Crystal record: Ta2W3Ni (R-3m)

Ta2W3Ni was modelled from Ta2V3Ni (R-3m) by replacing V by W.

Method
The geometry is from r2SCAN (our DFT code, 500 eV cutoff) under symmetry constraints. Values from PBEsol (our DFT code) follow a separate relaxation.

Computing times, on virtual CPUs of a shared AMD EPYC server
Method | k-points | One run
r2SCAN (our DFT code) | 9×9×9 | 49 s on 1 CPU
PBEsol (our DFT code) | 9×9×9 | 31 s on 1 CPU
mBEEF (VASP) | 9×9×9 | not given
rSCAN (VASP) | 9×9×9 | not given
HSE06 (our DFT code) | 7×7×7 | 83 s on 4 CPUs
HSE03+SOC (our DFT code) | 7×7×7 | 2.2 min on 16 CPUs
One run is the wall time to compute the 6-atom cell from scratch, at fixed geometry with those k-points, plus any analysis of its bands, orbitals and charges, which differs between methods.

The properties listed below are for a state with no moment on Ni. The plasma energy is the unscreened one, from the bands' slopes on the Fermi surface, which was sampled on a fine grid of its own, and not on the k-mesh. It is not the plasmon's energy, which is shifted by transitions between bands. Among metals that have been measured, Drude fits to optical data mostly come within 10% of such values for simple and noble metals. They are up to about 40% lower for transition metals and their compounds, and lower still for strongly correlated ones. The mean over directions is a root mean square. Spin-orbit coupling can matter with Ta and W: in tests on metals with 5d elements, it lowered the plasma energy by 5% typically and 17% at most. The product ρλ of resistivity and mean free path follows from the Fermi surface alone, which was sampled on a fine grid of its own, and not on the k-mesh. It assumes one mean free path λ for all electrons, and gives neither ρ nor λ by itself. The smaller it is, the less resistivity a thin film's or wire's surfaces add. As a guide to real films it is rough: among metals that have been measured, fits to resistivity against thickness match it for some, and are larger for most, at times tenfold. The mean over directions is a harmonic one. Spin-orbit coupling can matter with Ta and W: in tests on W and Pt, it raised ρλ by 10 to 25%.

Properties
Property | Method and value
Formation energy (eV/atom) | r2SCAN gives 0.069, PBEsol gives 0.049
Volume per atom (Å³) | r2SCAN gives 16.08, PBEsol gives 15.86
Drude plasma energy (mean over directions), in eV | r2SCAN gives 3.80, PBEsol gives 3.71
Resistivity times mean free path, ρλ (mean over directions), in 10⁻¹⁶ Ω m² | r2SCAN gives 9.38, PBEsol gives 10.24

It has no band gap in r2SCAN, and the states at the Fermi level are mainly W d, Ta d and Ni d. It has none in HSE06 or HSE03+SOC either.

Stability
At 0 K, r2SCAN finds no imaginary vibration in a supercell of 162 atoms. In r2SCAN it is unstable against its elements.

Structure
The crystal is trigonal (R-3m). Its primitive cell in POSCAR format:
Ta2W3Ni
1.0
2.5652 1.481 4.2329
-2.5652 1.481 4.2329
0 -2.9621 4.2329
W Ni Ta
3 1 2
Direct
0 0 0.5
0.5 0 0
0 0.5 0
0 0 0
0.3745 0.3745 0.3745
0.6255 0.6255 0.6255